Magnetic moments of Mn5Ir7B3 (P2/m)

The starting structure is that of Ir7Zn5B3 (Pmma), with Zn replaced by Mn.

Method
VASP relaxed the atoms and the lattice in PBE, with PBE PAW potentials (B, Mn_pv, Ir), a 520 eV cutoff, Gaussian smearing of 0.1 eV and 3×9×2 k-points along the computed cell's own vectors. The spins are collinear and spin–orbit coupling is left out, so no moment has an orbital part. An atom's moment is the part within a sphere round it, so the atoms' moments needn't add up to the cell's. In a test, such moments on V to Ni lay typically 0.2 to 0.4 μB from measured ordered moments. In a test, a search of spin orders like the one below ended with antiparallel spins for three in four known antiferromagnets, and with parallel ones for seven in eight ferromagnets.

Computing times, on virtual CPUs of a shared server
Method | k-points | Work | Runs | Total CPU time
PBE (VASP) | 3×9×2 | 1 cell of 30 atoms, relaxed | 9 | 17 h
A total includes any relaxation, mostly from another method's geometry, and further runs for band edges, spin states, other properties or references, whose cells and meshes can differ.

The relaxed crystal lies within 0.1 Å of the higher symmetry Pmma. In a test of crystals so near a higher symmetry, about one in twenty had stopped over 1 meV per atom short of its minimum. The PBE formation energy is against the pure elements, each relaxed by the same method, and has no fitted corrections. In a test on known compounds, such values lay typically 0.05 eV per atom from measured enthalpies, and over 0.18 in one case of ten. It doesn't show whether the crystal is stable against other compounds.

Structure
The crystal is monoclinic (P2/m). Its 30-atom cell in JSON:
{"lattice_angstrom": [[11.2156, 0.0, 0.0101], [0.0, 2.856, 0.0], [0.0106, 0.0, 11.8534]], "species": ["B", "B", "B", "B", "B", "B", "Mn", "Mn", "Mn", "Mn", "Mn", "Mn", "Mn", "Mn", "Mn", "Mn", "Ir", "Ir", "Ir", "Ir", "Ir", "Ir", "Ir", "Ir", "Ir", "Ir", "Ir", "Ir", "Ir", "Ir"], "fractional": [[0.2496, 0.5, 0.9644], [0.7504, 0.5, 0.0356], [0.3817, 0.5, 0.4082], [0.6183, 0.5, 0.5918], [0.1201, 0.5, 0.4085], [0.8799, 0.5, 0.5915], [0.2473, 0.5, 0.1902], [0.7527, 0.5, 0.8098], [0.9461, 0.5, 0.1373], [0.0539, 0.5, 0.8627], [0.5528, 0.5, 0.1359], [0.4472, 0.5, 0.8641], [0.8684, 0.5, 0.3443], [0.1316, 0.5, 0.6557], [0.6322, 0.5, 0.3439], [0.3678, 0.5, 0.6561], [0.5, 0.0, 0.5], [0.0, 0.0, 0.5], [0.2504, 0.0, 0.8189], [0.7496, 0.0, 0.1811], [0.2504, 0.0, 0.4784], [0.7496, 0.0, 0.5216], [0.3763, 0.0, 0.0412], [0.6237, 0.0, 0.9588], [0.1215, 0.0, 0.0402], [0.8785, 0.0, 0.9598], [0.4218, 0.0, 0.2768], [0.5782, 0.0, 0.7232], [0.0754, 0.0, 0.279], [0.9246, 0.0, 0.721]]}

Spin moments in μB, in the same order of atoms:
PBE: −0.01 0.01 −0.01 0.01 0.01 −0.01 3.39 −3.39 3.35 −3.35 −3.30 3.30 −3.52 3.52 3.60 −3.60 0.00 0.00 0.00 0.00 0.01 −0.01 0.06 −0.06 0.07 −0.07 0.00 0.00 0.07 −0.07

Results
Net spin moment of the 30-atom cell: PBE gives 0.00 μB
Formation energy: PBE gives −0.250 eV/atom
Volume: PBE gives 12.66 Å³ per atom

In PBE the state given has antiparallel spins that cancel, and no gap or one of under 0.1 eV. Its spins started with sizes of 4 μB on Mn. The crystal was first relaxed from a start with parallel spins, and two other patterns of signs were then tried at that geometry. The lower lay 105 meV per atom of Mn below the first state, so it was relaxed in its turn and is the one given. The first had parallel spins, with a net moment of 39.03 μB for this cell. An order that wasn't tried may lie lower. The relaxation kept the symmetry of the atoms and their starting spins. Any distortions of under 0.02 Å were then averaged out. The crystal started in the space group Pmma and ended in P2/m. That change may belong to this one state at 0 K, and need not be seen in a sample.